Relaxed structures: Na6Bi2SC4O16

In Na6Bi2SC4O16, every Na atom was replaced by Li, K, Rb or Ag. Each began in the structure of Na6Bi2SC4O16, and the atoms and the lattice relaxed within its symmetry.

Na6Bi2SC4O16 (Fd-3), unstable to distortion according to a learned potential, relaxed in r2SCAN:
{"group": "Fd-3", "origin": 2, "cell": {"a": 14.364}, "sites": [["Bi", "16c", 0, 0, 0], ["C", "32e", 0.0167, 0.0167, 0.2333], ["Na", "48f", 0.08, 0.375, 0.875], ["O", "32e", 0.0653, 0.0653, 0.5653], ["O", "96g", 0.0166, 0.2966, 0.0805], ["S", "8b", 0.125, 0.125, 0.625]]}

Na6Bi2SC4O16 (Fd-3), unstable to distortion according to a learned potential, relaxed in PBEsol:
{"group": "Fd-3", "origin": 2, "cell": {"a": 14.4}, "sites": [["Bi", "16c", 0, 0, 0], ["C", "32e", 0.0173, 0.0173, 0.2327], ["Na", "48f", 0.0808, 0.375, 0.875], ["O", "32e", 0.0652, 0.0652, 0.5652], ["O", "96g", 0.0161, 0.2952, 0.082], ["S", "8b", 0.125, 0.125, 0.625]]}

Li6Bi2SC4O16 (Fd-3), unstable to distortion according to a learned potential, relaxed in PBEsol:
{"group": "Fd-3", "origin": 2, "cell": {"a": 13.655}, "sites": [["Bi", "16c", 0, 0, 0], ["C", "32e", 0.0107, 0.0107, 0.2393], ["Li", "48f", 0.0761, 0.375, 0.875], ["O", "32e", 0.062, 0.062, 0.562], ["O", "96g", 0.0106, 0.3059, 0.0781], ["S", "8b", 0.125, 0.125, 0.625]]}

K6Bi2SC4O16 (Fd-3), unstable to distortion according to a learned potential, relaxed in PBEsol:
{"group": "Fd-3", "origin": 2, "cell": {"a": 15.482}, "sites": [["Bi", "16c", 0, 0, 0], ["C", "32e", 0.0252, 0.0252, 0.2248], ["K", "48f", 0.0867, 0.375, 0.875], ["O", "32e", 0.0693, 0.0693, 0.5693], ["O", "96g", 0.0134, 0.2771, 0.0897], ["S", "8b", 0.125, 0.125, 0.625]]}

Rb6Bi2SC4O16 (Fd-3), unstable to distortion according to a learned potential, relaxed in PBEsol:
{"group": "Fd-3", "origin": 2, "cell": {"a": 15.967}, "sites": [["Bi", "16c", 0, 0, 0], ["C", "32e", 0.029, 0.029, 0.221], ["O", "32e", 0.0709, 0.0709, 0.5709], ["O", "96g", 0.009, 0.2662, 0.0937], ["Rb", "48f", 0.0912, 0.375, 0.875], ["S", "8b", 0.125, 0.125, 0.625]]}

Ag6Bi2SC4O16 (Fd-3), unstable to distortion according to a learned potential, relaxed in PBEsol:
{"group": "Fd-3", "origin": 2, "cell": {"a": 14.709}, "sites": [["Ag", "48f", 0.0862, 0.375, 0.875], ["Bi", "16c", 0, 0, 0], ["C", "32e", 0.0225, 0.0225, 0.2275], ["O", "32e", 0.0659, 0.0659, 0.5659], ["O", "96g", 0.0164, 0.286, 0.0881], ["S", "8b", 0.125, 0.125, 0.625]]}

Ag6Bi2SC4O16 (Fd-3), held on the lattice of Na6Bi2SC4O16, relaxed in r2SCAN:
{"group": "Fd-3", "origin": 2, "cell": {"a": 14.361}, "sites": [["Ag", "48f", 0.0876, 0.375, 0.875], ["Bi", "16c", 0, 0, 0], ["C", "32e", 0.0181, 0.0181, 0.2319], ["O", "32e", 0.0651, 0.0651, 0.5651], ["O", "96g", 0.0144, 0.2921, 0.084], ["S", "8b", 0.125, 0.125, 0.625]]}

Ag6Bi2SC4O16 (Fd-3), held on the lattice of Na6Bi2SC4O16, relaxed in PBEsol:
{"group": "Fd-3", "origin": 2, "cell": {"a": 14.4}, "sites": [["Ag", "48f", 0.0874, 0.375, 0.875], ["Bi", "16c", 0, 0, 0], ["C", "32e", 0.0193, 0.0193, 0.2307], ["O", "32e", 0.0648, 0.0648, 0.5648], ["O", "96g", 0.0146, 0.2906, 0.0858], ["S", "8b", 0.125, 0.125, 0.625]]}
